Relaxed structures: SnS2

The amount of Al in SnS2 was varied, by putting it in place of one Sn atom in cells of 24 and 12 atoms. In each cell the atoms and the lattice relaxed.

Al substituting for Sn in SnS2 (Fd-3m), 12.5% Al, spin-polarized, relaxed in PBEsol (GPAW):
{"group": "P2/m", "cell": {"a": 7.156, "b": 7.314, "c": 10.272, "beta": 91.34}, "sites": [["Al", "1d", 0.5, 0, 0], ["S", "2m", 0.0031, 0, 0.7497], ["S", "2m", 0.4936, 0, 0.237], ["S", "2n", 0.0054, 0.5, 0.7496], ["S", "2n", 0.4902, 0.5, 0.2488], ["S", "4o", 0.2505, 0.2506, 0.5031], ["S", "4o", 0.2618, 0.2392, 0.0019], ["Sn", "1a", 0, 0, 0], ["Sn", "1f", 0, 0.5, 0.5], ["Sn", "1h", 0.5, 0.5, 0.5], ["Sn", "4o", 0.2578, 0.2494, 0.755]]}

Al substituting for Sn in SnS2 (Fd-3m), 25% Al, relaxed in PBEsol (GPAW):
{"group": "R-3m", "cell": {"a": 7.349, "c": 16.746}, "sites": [["Al", "3a", 0, 0, 0], ["S", "6c", 0, 0, 0.2548], ["S", "18h", 0.0137, 0.5069, 0.7453], ["Sn", "9d", 0, 0.5, 0.5]]}
